Relaxed structures: Ga3BP4

In Ga3BP4, every P atom was replaced by As or Sb. Each began in the structure of Ga3BP4, and the atoms and the lattice relaxed within its symmetry.

Ga3BP4 (R3m), relaxed in r2SCAN (our DFT code):
{"group": "R3m", "cell": {"a": 3.705, "c": 36.552}, "sites": [["B", "3a", 0, 0, 0.7519], ["Ga", "3a", 0, 0, 0.0042], ["Ga", "3a", 0, 0, 0.25], ["Ga", "3a", 0, 0, 0.4958], ["P", "3a", 0, 0, 0.0686], ["P", "3a", 0, 0, 0.3141], ["P", "3a", 0, 0, 0.5598], ["P", "3a", 0, 0, 0.8056]]}

Ga3BP4 (R3m), relaxed in r2SCAN+D4 (our DFT code):
{"group": "R3m", "cell": {"a": 3.69, "c": 36.431}, "sites": [["B", "3a", 0, 0, 0.7519], ["Ga", "3a", 0, 0, 0.0043], ["Ga", "3a", 0, 0, 0.25], ["Ga", "3a", 0, 0, 0.4959], ["P", "3a", 0, 0, 0.0686], ["P", "3a", 0, 0, 0.3141], ["P", "3a", 0, 0, 0.5598], ["P", "3a", 0, 0, 0.8056]]}

Ga3BP4 (R3m), relaxed in optB88-vdW (CP2K):
{"group": "R3m", "cell": {"a": 3.748, "c": 36.919}, "sites": [["B", "3a", 0, 0, 0.7521], ["Ga", "3a", 0, 0, 0.0042], ["Ga", "3a", 0, 0, 0.2502], ["Ga", "3a", 0, 0, 0.4955], ["P", "3a", 0, 0, 0.0688], ["P", "3a", 0, 0, 0.3142], ["P", "3a", 0, 0, 0.5598], ["P", "3a", 0, 0, 0.8053]]}

Ga3BAs4 (R3m), relaxed in r2SCAN (our DFT code):
{"group": "R3m", "cell": {"a": 3.863, "c": 38.056}, "sites": [["As", "3a", 0, 0, 0.0682], ["As", "3a", 0, 0, 0.314], ["As", "3a", 0, 0, 0.56], ["As", "3a", 0, 0, 0.8061], ["B", "3a", 0, 0, 0.7518], ["Ga", "3a", 0, 0, 0.0039], ["Ga", "3a", 0, 0, 0.2499], ["Ga", "3a", 0, 0, 0.4961]]}

Ga3BAs4 (R3m), relaxed in r2SCAN+D4 (our DFT code):
{"group": "R3m", "cell": {"a": 3.846, "c": 37.922}, "sites": [["As", "3a", 0, 0, 0.0682], ["As", "3a", 0, 0, 0.314], ["As", "3a", 0, 0, 0.56], ["As", "3a", 0, 0, 0.8061], ["B", "3a", 0, 0, 0.7517], ["Ga", "3a", 0, 0, 0.0039], ["Ga", "3a", 0, 0, 0.25], ["Ga", "3a", 0, 0, 0.4961]]}

Ga3BSb4 (R3m), relaxed in r2SCAN (our DFT code):
{"group": "R3m", "cell": {"a": 4.187, "c": 41.287}, "sites": [["B", "3a", 0, 0, 0.7512], ["Ga", "3a", 0, 0, 0.0038], ["Ga", "3a", 0, 0, 0.25], ["Ga", "3a", 0, 0, 0.4963], ["Sb", "3a", 0, 0, 0.0679], ["Sb", "3a", 0, 0, 0.314], ["Sb", "3a", 0, 0, 0.5602], ["Sb", "3a", 0, 0, 0.8065]]}

Ga3BAs4 (R3m), held on the lattice of Ga3BP4, relaxed in r2SCAN (our DFT code):
{"group": "R3m", "cell": {"a": 3.705, "c": 36.553}, "sites": [["As", "3a", 0, 0, 0.0684], ["As", "3a", 0, 0, 0.3139], ["As", "3a", 0, 0, 0.5599], ["As", "3a", 0, 0, 0.8059], ["B", "3a", 0, 0, 0.7509], ["Ga", "3a", 0, 0, 0.0043], ["Ga", "3a", 0, 0, 0.2503], ["Ga", "3a", 0, 0, 0.4963]]}

Ga3BAs4 (R3m), held on the lattice of Ga3BP4, relaxed in PBEsol (our DFT code):
{"group": "R3m", "cell": {"a": 3.689, "c": 36.491}, "sites": [["As", "3a", 0, 0, 0.0687], ["As", "3a", 0, 0, 0.314], ["As", "3a", 0, 0, 0.5598], ["As", "3a", 0, 0, 0.8056], ["B", "3a", 0, 0, 0.7506], ["Ga", "3a", 0, 0, 0.0047], ["Ga", "3a", 0, 0, 0.2504], ["Ga", "3a", 0, 0, 0.4963]]}

Ga3BAs4 (R3m), held on the lattice of Ga3BP4, relaxed in optB88-vdW (CP2K):
{"group": "R3m", "cell": {"a": 3.748, "c": 36.921}, "sites": [["As", "3a", 0, 0, 0.1945], ["As", "3a", 0, 0, 0.4401], ["As", "3a", 0, 0, 0.6859], ["As", "3a", 0, 0, 0.9313], ["B", "3a", 0, 0, 0.2492], ["Ga", "3a", 0, 0, 0.5039], ["Ga", "3a", 0, 0, 0.7496], ["Ga", "3a", 0, 0, 0.9955]]}
